Orthorhombic Mn2SbBi from first principles

The starting structure is that of BiPd (Cmc21), with Pd replaced by Mn, and the Bi on one of its sites replaced by Sb.

Method
VASP relaxed the atoms and the lattice in PBE, with PBE PAW potentials (Mn_pv, Sb, Bi), a 520 eV cutoff, Gaussian smearing of 0.1 eV and 5×5×3 k-points along the computed cell's own vectors. The spins are collinear and spin–orbit coupling is left out, so no moment has an orbital part. An atom's moment is the part within a sphere round it, so the atoms' moments needn't add up to the cell's. In a test, such moments on V to Ni lay typically 0.2 to 0.4 μB from measured ordered moments. In a test, a search of spin orders like the one below ended with antiparallel spins for three in four known antiferromagnets, and with parallel ones for seven in eight ferromagnets.

Computing times, on virtual CPUs of a shared Intel Xeon server
Method | k-points | Work | Runs | Total CPU time
PBE (VASP) | 5×5×3 | 1 cell of 16 atoms, relaxed | 11 | 3 h
A total includes any relaxation, mostly from another method's geometry, and further runs for band edges, spin states, other properties or references, whose cells and meshes can differ.

The PBE formation energy is against the pure elements, each relaxed by the same method, and has no fitted corrections. In a test on known compounds, such values lay typically 0.05 eV per atom from measured enthalpies, and over 0.18 in one case of ten.

Results
Property | Method and value
Net spin moment of the 16-atom cell | PBE gives 0.08 μB
Formation energy | PBE gives 0.178 eV/atom
Volume | PBE gives 20.47 Å³ per atom

In PBE the state given has antiparallel spins that cancel, and no gap or one of under 0.1 eV. Its spins started with sizes of 4 μB on Mn. The crystal was first relaxed from a start with parallel spins, and two other patterns of signs were then tried at that geometry. The lower lay 84 meV per atom of Mn below the first state, so it was relaxed in its turn and is the one given. The first had parallel spins, with a net moment of 23.67 μB for this cell. An order that wasn't tried may lie lower. The relaxation kept the symmetry of the atoms and their starting spins. Any distortions of under 0.02 Å were then averaged out. The crystal started in the space group Cmc21 and ended in Amm2. That change may belong to this one state at 0 K, and need not be seen in a sample.

As the formation energy is positive, the crystal is unstable against its elements in this method.

Structure
The crystal is orthorhombic (Amm2). Its 16-atom cell in POSCAR format:
Mn2SbBi
1.0
4.1504 -3.8159 0
4.1504 3.8159 0
0 0 10.3396
Mn Sb Bi
8 4 4
Direct
0.875 0.125 0.7165
0.625 0.375 0.2165
0.375 0.125 0.0667
0.375 0.625 0.7165
0.125 0.375 0.5667
0.625 0.875 0.5667
0.875 0.625 0.0667
0.125 0.875 0.2165
0.125 0.375 0.2778
0.625 0.875 0.2778
0.375 0.125 0.7778
0.875 0.625 0.7778
0.875 0.125 0.9949
0.625 0.375 0.4949
0.375 0.625 0.9949
0.125 0.875 0.4949

Spin moments in μB, in the same order of atoms:
PBE: 3.30 3.30 −3.29 3.30 −3.29 −3.29 −3.29 3.30 0.00 0.00 0.00 0.00 0.01 0.01 0.01 0.01